Relaxed structures: LiAgAl2S4

In LiAgAl2S4, a fraction x of the Al atoms was replaced by Ga. Every composition used one cell of 8 atoms with 2 of these sites, and the atoms and the lattice relaxed.

LiAgAl2S4 (I-4), relaxed in PBEsol (our DFT code):
{"group": "I-4", "cell": {"a": 5.587, "c": 10.303}, "sites": [["Ag", "2d", 0, 0.5, 0.75], ["Al", "2b", 0, 0, 0.5], ["Al", "2c", 0, 0.5, 0.25], ["Li", "2a", 0, 0, 0], ["S", "8g", 0.2192, 0.2567, 0.3788]]}

LiAgAl2S4 (I-4), relaxed in optB88-vdW (VASP):
{"group": "I-4", "cell": {"a": 5.659, "c": 10.323}, "sites": [["Ag", "2d", 0, 0.5, 0.75], ["Al", "2b", 0, 0, 0.5], ["Al", "2c", 0, 0.5, 0.25], ["Li", "2a", 0, 0, 0], ["S", "8g", 0.2152, 0.2592, 0.3801]]}

LiAgAl2S4 (I-4), relaxed in rSCAN (GPAW):
{"group": "I-4", "cell": {"a": 5.652, "c": 10.272}, "sites": [["Ag", "2d", 0, 0.5, 0.75], ["Al", "2b", 0, 0, 0.5], ["Al", "2c", 0, 0.5, 0.25], ["Li", "2a", 0, 0, 0], ["S", "8g", 0.2128, 0.2576, 0.3793]]}

LiAgAlGaS4 (I-4), relaxed in PBEsol (our DFT code):
{"group": "I-4", "cell": {"a": 5.589, "c": 10.362}, "sites": [["Ag", "2d", 0, 0.5, 0.75], ["Al", "2c", 0, 0.5, 0.25], ["Ga", "2b", 0, 0, 0.5], ["Li", "2a", 0, 0, 0], ["S", "8g", 0.2215, 0.2578, 0.3777]]}

LiAgAlGaS4 (I-4), relaxed in r2SCAN (our DFT code):
{"group": "I-4", "cell": {"a": 5.658, "c": 10.327}, "sites": [["Ag", "2d", 0, 0.5, 0.75], ["Al", "2c", 0, 0.5, 0.25], ["Ga", "2b", 0, 0, 0.5], ["Li", "2a", 0, 0, 0], ["S", "8g", 0.216, 0.2592, 0.3781]]}

LiAgAlGaS4 (I-4), relaxed in optB88-vdW (VASP):
{"group": "I-4", "cell": {"a": 5.666, "c": 10.402}, "sites": [["Ag", "2d", 0, 0.5, 0.75], ["Al", "2c", 0, 0.5, 0.25], ["Ga", "2b", 0, 0, 0.5], ["Li", "2a", 0, 0, 0], ["S", "8g", 0.219, 0.2615, 0.3784]]}

LiAgAlGaS4 (I-4), relaxed in rSCAN (GPAW):
{"group": "I-4", "cell": {"a": 5.661, "c": 10.339}, "sites": [["Ag", "2d", 0, 0.5, 0.75], ["Al", "2c", 0, 0.5, 0.25], ["Ga", "2b", 0, 0, 0.5], ["Li", "2a", 0, 0, 0], ["S", "8g", 0.2166, 0.2599, 0.3776]]}

LiAgGa2S4 (I-4), relaxed in PBEsol (our DFT code):
{"group": "I-4", "cell": {"a": 5.606, "c": 10.349}, "sites": [["Ag", "2d", 0, 0.5, 0.75], ["Ga", "2b", 0, 0, 0.5], ["Ga", "2c", 0, 0.5, 0.25], ["Li", "2a", 0, 0, 0], ["S", "8g", 0.224, 0.2564, 0.3787]]}

LiAgGa2S4 (I-4), relaxed in optB88-vdW (VASP):
{"group": "I-4", "cell": {"a": 5.686, "c": 10.427}, "sites": [["Ag", "2d", 0, 0.5, 0.75], ["Ga", "2b", 0, 0, 0.5], ["Ga", "2c", 0, 0.5, 0.25], ["Li", "2a", 0, 0, 0], ["S", "8g", 0.2224, 0.2589, 0.38]]}

LiAgGa2S4 (I-4), relaxed in rSCAN (GPAW):
{"group": "I-4", "cell": {"a": 5.68, "c": 10.366}, "sites": [["Ag", "2d", 0, 0.5, 0.75], ["Ga", "2b", 0, 0, 0.5], ["Ga", "2c", 0, 0.5, 0.25], ["Li", "2a", 0, 0, 0], ["S", "8g", 0.2202, 0.2574, 0.3792]]}
